Relaxed structures: H2P2ZrO6

Sheets with different numbers of (0001) layers were taken from layered H2P2ZrO6, stacked as in the bulk. Each sheet stands free in vacuum, and its atoms and in-plane lattice relaxed.

H2P2ZrO6 (P-3m1), relaxed in PBE+D3(BJ) (VASP):
{"group": "P-3m1", "cell": {"a": 5.486, "c": 5.353}, "sites": [["H", "2d", "1/3", "2/3", 0.5671], ["O", "6i", 0.1791, 0.3583, 0.2219], ["P", "2d", "1/3", "2/3", 0.3055], ["Zr", "1a", 0, 0, 0]]}

A sheet of H2P2ZrO6 (P-3m1), 1 layer, relaxed in PBE+D3(BJ) (VASP):
11
Lattice="5.4687 0 0 -2.7343 4.736 0 0 0 19.0719" pbc="T T F"
H 2.734 1.579 6.485
P 2.734 1.579 7.89
O 1.464 0.845 8.328
O 4.005 0.845 8.328
O 2.734 3.046 8.328
Zr 0 0 9.536
O 0 1.69 10.744
O -1.27 3.891 10.744
O 1.27 3.891 10.744
P 0 3.157 11.182
H 0 3.157 12.587

A sheet of H2P2ZrO6 (P-3m1), 2 layers, relaxed in PBE+D3(BJ) (VASP):
22
Lattice="5.4742 0 0 -2.7371 4.7408 0 0 0 24.4257" pbc="T T F"
H 2.737 1.58 6.433
P 2.737 1.58 7.838
O 1.467 0.847 8.276
O 4.007 0.847 8.276
O 2.737 3.047 8.276
Zr 0 0 9.482
O 0 1.695 10.678
O -1.269 3.893 10.678
O 1.269 3.893 10.678
P 0 3.161 11.125
H 2.737 1.58 11.9
H 0 3.161 12.526
P 2.737 1.58 13.301
O 1.468 0.848 13.748
O 4.006 0.848 13.748
O 2.737 3.046 13.748
Zr 0 0 14.944
O 0 1.694 16.15
O -1.27 3.894 16.15
O 1.27 3.894 16.15
P 0 3.161 16.588
H 0 3.161 17.993
